Relaxed structures: Ge3N4

One point defect at a time was put into Ge3N4: N vacancy (site 2 of 2); H interstitial. The perfect cell has 28 atoms. Its lattice was held, and the atoms relaxed.

A neutral N vacancy (site 2 of 2) in Ge3N4 (P63/m), 28-atom cell, spin-polarized, relaxed in PBE (GPAW):
{"group": "P-6", "cell": {"a": 8.157, "c": 6.247}, "sites": [["Ge", "3j", 0.1812, 0.7609, 0], ["Ge", "3k", 0.1722, 0.7676, 0.5], ["Ge", "6l", 0.4058, 0.1739, 0.2492], ["N", "1d", "1/3", "2/3", 0.5], ["N", "2i", "2/3", "1/3", 0.2497], ["N", "3j", 0.3224, 0.0292, 0], ["N", "3k", 0.3249, 0.031, 0.5], ["N", "6l", 0.0313, 0.6926, 0.249]]}

A neutral H interstitial in Ge3N4 (P63/m), 28-atom cell, relaxed in PBE (GPAW):
29
Lattice="0 0 -6.2473 8.157 0 0 4.0785 -7.0641 0" pbc="T T T"
Ge 9.567 -5.827 -5.23
Ge 6.408 -5.347 -5.23
N 2.905 -4.7 -5.23
N 8.129 -4.665 -5.23
Ge 8.427 -2.834 -5.23
N 6.704 -2.095 -5.23
N 2.543 -0.135 -5.23
N 9.601 -6.85 -3.677
N 5.497 -4.871 -3.674
Ge 3.794 -4.117 -3.719
N 9.316 -2.331 -3.663
Ge 5.793 -1.634 -3.676
Ge 2.598 -1.134 -3.667
N 4.052 -2.299 -3.647
Ge 9.435 -5.885 -2.106
H 3.599 -5.826 -2.106
Ge 6.396 -5.314 -2.106
N 3.037 -4.952 -2.106
N 8.116 -4.62 -2.106
Ge 8.409 -2.786 -2.106
N 6.698 -2.059 -2.106
N 2.574 -0.109 -2.106
N 4.052 -2.299 -0.566
N 9.316 -2.331 -0.55
N 9.601 -6.85 -0.536
N 5.497 -4.871 -0.539
Ge 3.794 -4.117 -0.494
Ge 5.793 -1.634 -0.537
Ge 2.598 -1.134 -0.546
